Relaxed structures: Li3NbO4

One point defect at a time was put into Li3NbO4: Li-on-Nb antisite; O interstitial. The perfect cell has 32 atoms. Its lattice was held, and the atoms relaxed.

Li3NbO4 (Pmn21), relaxed in r2SCAN+D3(BJ):
{"group": "Pmn2_1", "cell": {"a": 6.498, "b": 5.593, "c": 4.787}, "sites": [["Li", "2a", 0, 0.1877, 0.9953], ["Li", "4b", 0.2449, 0.34, 0.4939], ["Nb", "2a", 0, 0.837, 0.5023], ["O", "2a", 0, 0.1561, 0.399], ["O", "2a", 0, 0.8353, 0.8907], ["O", "4b", 0.2365, 0.6751, 0.3982]]}

A neutral Li-on-Nb antisite in Li3NbO4 (Pmn21), 32-atom cell, spin-polarized, relaxed in HSE06:
32
Lattice="0 5.5955 4.9463 0 -5.5955 4.9463 6.4917 0 4.9463" pbc="T T T"
O 0 0.77 0.752
Li 0 0.949 2.811
O 0 -1.008 2.897
Li 0 -0.915 4.939
Nb 3.261 -0.922 4.868
Li 1.643 -3.641 4.977
Li 1.637 1.827 4.99
Li 0 4.497 5.02
O 4.734 -1.888 5.412
O 1.699 -1.756 5.39
O 3.298 0.836 5.44
O 1.758 3.708 5.412
O 0 0.945 5.576
Li 1.55 -1.861 7.345
Li 4.941 3.735 7.345
Li 3.278 -4.583 7.401
Li 4.849 -1.894 7.375
Nb 0 0.935 7.429
Li 3.214 1.013 7.401
Li 1.643 3.702 7.375
O 1.681 -3.675 7.907
O 0 -0.824 7.95
O 4.81 1.92 7.907
O 4.971 -3.784 7.977
O 3.212 -0.918 7.978
O 1.521 1.812 7.977
O 3.28 4.677 7.978
Nb 3.23 -0.922 9.815
Li 4.849 -3.641 9.924
Li 4.855 1.827 9.937
O 4.793 -1.756 10.337
O 3.194 0.836 10.387

A neutral Li-on-Nb antisite in Li3NbO4 (Pmn21), 32-atom cell, spin-polarized, relaxed in PBEsol:
32
Lattice="0 5.6183 4.8578 0 -5.6183 4.8578 6.5184 0 4.8578" pbc="T T T"
O 0 0.916 1.243
O 0 -0.884 2.626
Li 0 0.923 3.163
Li 0 -1.014 4.71
Li 1.662 1.896 4.731
Nb 3.243 -0.933 4.754
Li 1.644 -3.721 5.302
O 4.75 -1.872 5.286
O 1.674 -1.777 5.263
O 3.23 0.849 5.266
O 0 0.944 5.282
Li 4.874 1.897 5.302
O 1.769 3.746 5.286
Li 0 4.591 5.26
Li 3.302 -4.617 7.241
Li 1.513 -1.855 7.245
Li 4.86 -1.933 7.233
Nb 0 0.953 7.175
Li 3.216 1.002 7.241
Li 1.658 3.685 7.233
Li 5.005 3.763 7.245
O 1.555 -3.78 7.515
O 4.963 1.838 7.515
O 5.013 -3.8 7.791
O 3.23 -0.95 7.761
O 0 -0.77 7.833
O 1.505 1.818 7.791
O 3.289 4.668 7.761
Nb 3.275 -0.933 9.612
Li 4.856 1.896 9.588
O 4.844 -1.777 10.12
O 3.289 0.849 10.124

A neutral Li-on-Nb antisite in Li3NbO4 (Pmn21), 32-atom cell, spin-polarized, relaxed in r2SCAN:
32
Lattice="0 5.6034 4.8951 0 -5.6034 4.8951 6.5056 0 4.8951" pbc="T T T"
O 0 0.958 1.053
O 1.347 1.876 2.71
O 0 -1.235 2.866
Li 0 0.62 2.936
Nb 3.246 -0.892 4.81
Li 1.576 1.909 4.779
Li 0 -0.989 4.885
Li 1.607 -3.664 5.139
Li 0 4.581 5.092
O 4.756 -1.836 5.339
O 3.218 0.893 5.327
O 1.75 3.767 5.339
O 1.697 -1.74 5.355
O 0 0.945 5.441
Li 3.244 -4.598 7.282
Li 4.821 -1.955 7.29
Li 1.498 -1.84 7.298
Nb 0 0.986 7.316
Li 3.262 1.006 7.282
Li 1.684 3.648 7.29
Li 5.008 3.763 7.298
O 5.159 1.876 7.605
O 3.239 -0.917 7.849
O 3.267 4.687 7.849
O 4.957 -3.802 7.924
O 0 -0.751 7.934
O 1.549 1.801 7.924
Nb 3.259 -0.892 9.705
Li 4.93 1.909 9.674
Li 4.899 -3.664 10.034
O 4.809 -1.74 10.25
O 3.288 0.893 10.222

A neutral Li-on-Nb antisite in Li3NbO4 (Pmn21), 32-atom cell, spin-polarized, relaxed in r2SCAN+D3(BJ):
32
Lattice="0 5.5929 4.7869 0 -5.5929 4.7869 6.498 0 4.7869" pbc="T T T"
O 0 0.705 0.875
O 0 -0.891 2.674
Li 0 1.019 2.882
Li 0 -0.922 4.668
Nb 3.262 -0.935 4.714
Li 1.676 1.805 4.795
Li 1.626 -3.655 4.91
Li 0 4.448 4.955
O 4.735 -1.935 5.217
O 1.662 -1.754 5.176
O 1.763 3.658 5.217
O 3.315 0.841 5.259
O 0 0.935 5.296
Li 1.52 -1.858 7.11
Li 4.979 3.735 7.11
Li 3.293 -4.556 7.189
Li 4.878 -1.879 7.151
Nb 0 0.928 7.163
Li 3.205 1.037 7.189
Li 1.62 3.714 7.151
O 1.691 -3.66 7.637
O 3.205 -0.917 7.65
O 4.807 1.933 7.637
O 3.293 4.676 7.65
O 4.987 -3.77 7.732
O 0 -0.826 7.728
O 1.511 1.823 7.732
Nb 3.236 -0.935 9.5
Li 4.822 1.805 9.582
Li 4.872 -3.655 9.697
O 4.836 -1.754 9.962
O 3.183 0.841 10.046

A neutral O interstitial in Li3NbO4 (Pmn21), 32-atom cell, relaxed in HSE06:
33
Lattice="0 5.5955 4.9463 0 -5.5955 4.9463 6.4917 0 4.9463" pbc="T T T"
Nb 0.072 0.829 2.458
O 0.081 -0.93 3.021
O 1.518 1.83 3.015
O 3.246 -0.411 3.154
Li 1.619 -3.729 4.921
Li 0.005 -1.074 4.963
Nb 3.246 -0.997 5.037
Li 1.668 1.825 4.981
O 1.73 3.756 5.463
O 0.027 -4.728 5.56
O 1.704 -1.839 5.566
O 4.788 -1.839 5.566
O 3.246 0.78 5.558
Li 3.246 -4.283 7.278
Li 1.507 3.499 7.378
Li 4.985 3.499 7.378
Li 1.543 -1.91 7.501
Li 4.949 -1.91 7.501
Li 3.246 0.986 7.466
O 1.462 1.66 7.945
O 5.029 1.66 7.945
O 4.974 -3.765 7.961
O 3.246 -0.999 8.025
O 3.246 3.734 8.104
Li 4.824 -3.77 9.927
Nb 3.246 -0.944 9.863
Li 4.873 1.867 9.868
Li 6.486 4.521 9.909
O 3.246 0.841 10.349
O 4.761 -1.839 10.41
O 6.464 0.868 10.506
Nb 6.419 0.829 12.351
O 6.411 -0.93 12.913

A neutral O interstitial in Li3NbO4 (Pmn21), 32-atom cell, relaxed in PBEsol:
33
Lattice="0 5.6183 4.8578 0 -5.6183 4.8578 6.5184 0 4.8578" pbc="T T T"
Nb 0.073 0.831 2.421
O 0.079 -0.946 2.96
O 1.537 1.833 2.957
O 3.259 -0.427 3.103
Li 1.629 -3.732 4.846
Li 0.008 -1.08 4.892
Li 1.684 1.829 4.912
Nb 3.259 -1 4.997
O 1.737 3.774 5.345
O 0.029 -4.752 5.424
O 1.691 -1.856 5.471
O 4.827 -1.856 5.471
O 3.259 0.806 5.458
Li 3.259 -4.308 7.155
Li 1.513 3.523 7.26
Li 5.006 3.523 7.26
Li 1.533 -1.927 7.386
Li 4.985 -1.927 7.386
Li 3.259 1.019 7.352
O 4.982 -3.785 7.815
O 3.259 -0.998 7.806
O 1.475 1.678 7.791
O 5.044 1.678 7.791
O 3.259 3.719 7.972
Nb 3.259 -0.942 9.661
Li 4.889 1.887 9.704
Li 6.511 4.538 9.75
Li 4.834 -3.789 9.769
O 3.259 0.854 10.138
O 4.781 -1.844 10.203
O 6.49 0.866 10.282
Nb 6.446 0.831 12.137
O 6.439 -0.946 12.675

A neutral O interstitial in Li3NbO4 (Pmn21), 32-atom cell, relaxed in r2SCAN:
33
Lattice="0 5.6034 4.8951 0 -5.6034 4.8951 6.5056 0 4.8951" pbc="T T T"
Nb 0.078 0.825 2.439
O 0.081 -0.949 2.991
O 1.535 1.833 2.989
O 3.253 -0.432 3.086
Li 1.624 -3.723 4.875
Li 0.006 -1.081 4.922
Li 1.673 1.833 4.943
Nb 3.253 -0.996 4.996
O 1.727 3.764 5.404
O 0.031 -4.739 5.477
O 1.696 -1.844 5.513
O 4.81 -1.844 5.513
O 3.253 0.8 5.491
Li 3.253 -4.28 7.209
Li 1.507 3.504 7.309
Li 4.999 3.504 7.309
Li 1.544 -1.915 7.437
Li 4.962 -1.915 7.437
Li 3.253 1.005 7.397
O 4.971 -3.77 7.884
O 3.253 -0.992 7.909
O 1.47 1.664 7.856
O 5.036 1.664 7.856
O 3.253 3.695 8.018
Li 4.832 -3.77 9.838
Nb 3.253 -0.933 9.761
Li 4.882 1.881 9.77
Li 6.5 4.523 9.818
O 3.253 0.868 10.23
O 4.778 -1.839 10.299
O 6.475 0.864 10.372
Nb 6.428 0.825 12.229
O 6.424 -0.949 12.781

A neutral O interstitial in Li3NbO4 (Pmn21), 32-atom cell, relaxed in r2SCAN+D3(BJ):
33
Lattice="0 5.5929 4.7869 0 -5.5929 4.7869 6.498 0 4.7869" pbc="T T T"
Nb 0.08 0.819 2.394
O 0.08 -0.96 2.918
O 1.543 1.826 2.921
O 3.249 -0.456 3
Li 1.626 -3.703 4.778
Li 0.006 -1.089 4.83
Nb 3.249 -0.99 4.922
Li 1.678 1.834 4.855
O 0.034 -4.735 5.324
O 1.726 3.762 5.269
O 1.681 -1.843 5.391
O 4.817 -1.843 5.391
O 3.249 0.819 5.364
Li 3.249 -4.277 7.065
Li 3.249 1.039 7.249
Li 1.505 3.5 7.161
Li 4.993 3.5 7.161
Li 1.529 -1.922 7.291
Li 4.969 -1.922 7.291
O 4.955 -3.767 7.707
O 3.249 -0.982 7.677
O 1.469 1.668 7.67
O 5.029 1.668 7.67
O 3.249 3.663 7.847
Nb 3.249 -0.921 9.533
Li 4.82 -3.759 9.642
Li 4.872 1.89 9.565
Li 6.492 4.504 9.616
O 3.249 0.881 9.983
O 4.772 -1.831 10.056
O 6.465 0.858 10.11
Nb 6.418 0.819 11.968
O 6.418 -0.96 12.492
